Relaxed structures: NaLuS2

Shear strain was applied to NaLuS2 between [1-100] and [11-20]. The strain is the decrease of the right angle between them, in hundredths of a radian. Only the atoms relaxed in the strained cells.

NaLuS2 (R-3m), relaxed in PBEsol+D3 (SIESTA):
{"group": "R-3m", "cell": {"a": 3.833, "c": 19.456}, "sites": [["Lu", "3b", 0, 0, 0.5], ["Na", "3a", 0, 0, 0], ["S", "6c", 0, 0, 0.2425]]}

NaLuS2 (R-3m), +1.2% shear strain between [1-100] and [11-20], relaxed in PBE (our DFT code):
{"group": "P-1", "cell": {"a": 3.884, "b": 3.904, "c": 7.043, "alpha": 74.02, "beta": 74.05, "gamma": 60.52}, "sites": [["Lu", "1h", 0.5, 0.5, 0.5], ["Na", "1a", 0, 0, 0], ["S", "2i", 0.241, 0.2399, 0.277]]}

NaLuS2 (R-3m), +1.2% shear strain between [1-100] and [11-20], relaxed in r2SCAN (our DFT code):
{"group": "P-1", "cell": {"a": 3.865, "b": 3.885, "c": 6.975, "alpha": 73.94, "beta": 73.97, "gamma": 60.52}, "sites": [["Lu", "1h", 0.5, 0.5, 0.5], ["Na", "1a", 0, 0, 0], ["S", "2i", 0.2414, 0.2404, 0.2756]]}

NaLuS2 (R-3m), +2.4% shear strain between [1-100] and [11-20], relaxed in PBE (our DFT code):
{"group": "P-1", "cell": {"a": 3.864, "b": 3.905, "c": 7.039, "alpha": 74.13, "beta": 74.19, "gamma": 61.03}, "sites": [["Lu", "1h", 0.5, 0.5, 0.5], ["Na", "1a", 0, 0, 0], ["S", "2i", 0.2409, 0.2389, 0.277]]}

NaLuS2 (R-3m), +2.4% shear strain between [1-100] and [11-20], relaxed in r2SCAN (our DFT code):
{"group": "P-1", "cell": {"a": 3.845, "b": 3.885, "c": 6.971, "alpha": 74.05, "beta": 74.11, "gamma": 61.03}, "sites": [["Lu", "1h", 0.5, 0.5, 0.5], ["Na", "1a", 0, 0, 0], ["S", "2i", 0.2414, 0.2395, 0.2756]]}

NaLuS2 (R-3m), +2.4% shear strain between [1-100] and [11-20], relaxed in PBEsol+D3 (SIESTA):
{"group": "P-1", "cell": {"a": 3.793, "b": 3.833, "c": 6.845, "alpha": 73.97, "beta": 74.03, "gamma": 61.03}, "sites": [["Lu", "1h", 0.5, 0.5, 0.5], ["Na", "1a", 0, 0, 0], ["S", "2i", 0.2424, 0.2404, 0.2726]]}

NaLuS2 (R-3m), +3.6% shear strain between [1-100] and [11-20], relaxed in PBE (our DFT code):
{"group": "P-1", "cell": {"a": 3.844, "b": 3.905, "c": 7.036, "alpha": 74.23, "beta": 74.32, "gamma": 61.56}, "sites": [["Lu", "1h", 0.5, 0.5, 0.5], ["Na", "1a", 0, 0, 0], ["S", "2i", 0.2408, 0.2379, 0.277]]}

NaLuS2 (R-3m), +3.6% shear strain between [1-100] and [11-20], relaxed in LDA (GPAW):
{"group": "P-1", "cell": {"a": 3.747, "b": 3.807, "c": 6.816, "alpha": 74.13, "beta": 74.22, "gamma": 61.56}, "sites": [["Lu", "1h", 0.5, 0.5, 0.5], ["Na", "1a", 0, 0, 0], ["S", "2i", 0.2421, 0.2388, 0.2732]]}

NaLuS2 (R-3m), +3.6% shear strain between [1-100] and [11-20], relaxed in r2SCAN (our DFT code):
{"group": "P-1", "cell": {"a": 3.825, "b": 3.886, "c": 6.967, "alpha": 74.15, "beta": 74.24, "gamma": 61.56}, "sites": [["Lu", "1h", 0.5, 0.5, 0.5], ["Na", "1a", 0, 0, 0], ["S", "2i", 0.2413, 0.2385, 0.2756]]}

NaLuS2 (R-3m), +3.6% shear strain between [1-100] and [11-20], relaxed in PBEsol+D3 (SIESTA):
{"group": "P-1", "cell": {"a": 3.773, "b": 3.833, "c": 6.842, "alpha": 74.08, "beta": 74.17, "gamma": 61.56}, "sites": [["Lu", "1h", 0.5, 0.5, 0.5], ["Na", "1a", 0, 0, 0], ["S", "2i", 0.2423, 0.2394, 0.2726]]}
